Computed properties of NbSn2PtTe7Se (Pm)

NbSn2PtTe7Se was built from NbSn2PtS8 (P2/m; itself made from SnS2 by substitution) by replacing S by Te, then replacing 12.5% of the Te by Se in an ordered pattern.

Method
VASP relaxed the cell in r2SCAN+D3(BJ), with PBE PAW potentials (Se, Nb_sv, Sn_d, Te, Pt), a 450 eV cutoff, Gaussian smearing of 0.1 eV. A copy was also relaxed with rev-vdW-DF2 (VASP).

Computing times, on virtual CPUs of a shared AMD EPYC server
Method | k-points | One run
r2SCAN+D3(BJ) (VASP) | 5×4×4 | 3.6 min on 8 CPUs
rev-vdW-DF2 (VASP) | 5×4×4 | 2.9 min on 8 CPUs
SCAN (VASP) | 5×4×4 | 11 min on 2 CPUs
SCAN+rVV10 (VASP) | 5×4×4 | 3.1 min on 16 CPUs
One run is the wall time to compute the 12-atom cell from scratch, at fixed geometry with those k-points, plus any analysis of its bands, orbitals and charges, which differs between methods.

A machine-learned potential finds that this structure, once disturbed, distorts and gains at least 14 meV per atom. The density of states is a broadened average over interpolated bands, and can be 20% or more from the value at the Fermi level itself.

Structure
The crystal is monoclinic, Pm (No. 6), with a = 6.164 Å, b = 7.971 Å, c = 7.158 Å, β = 90.4°. Its sites are Se 1a (0.767, 0, 0.294); Te 2c (0.258, 0.247, 0.162), 1b (0.722, 1/2, 0.304), 2c (0.746, 0.243, 0.856), 1b (0.275, 1/2, 0.684), 1a (0.250, 0, 0.699); Nb 1b (0.020, 1/2, 0.987); Sn 2c (0.976, 0.242, 0.496); Pt 1a (0.008, 0, 0.004).

Properties
Property | Method and value
Formation energy (eV/atom) | r2SCAN+D3(BJ) gives −0.273, rev-vdW-DF2 gives −0.223
Volume per atom (Å³) | r2SCAN+D3(BJ) gives 29.31, rev-vdW-DF2 gives 28.90
Density of states within 0.4 eV of E_F (states/eV per atom) | r2SCAN+D3(BJ) gives 0.44, rev-vdW-DF2 gives 0.57

It has no band gap in r2SCAN+D3(BJ), and the states at the Fermi level are mainly Te p and Nb d.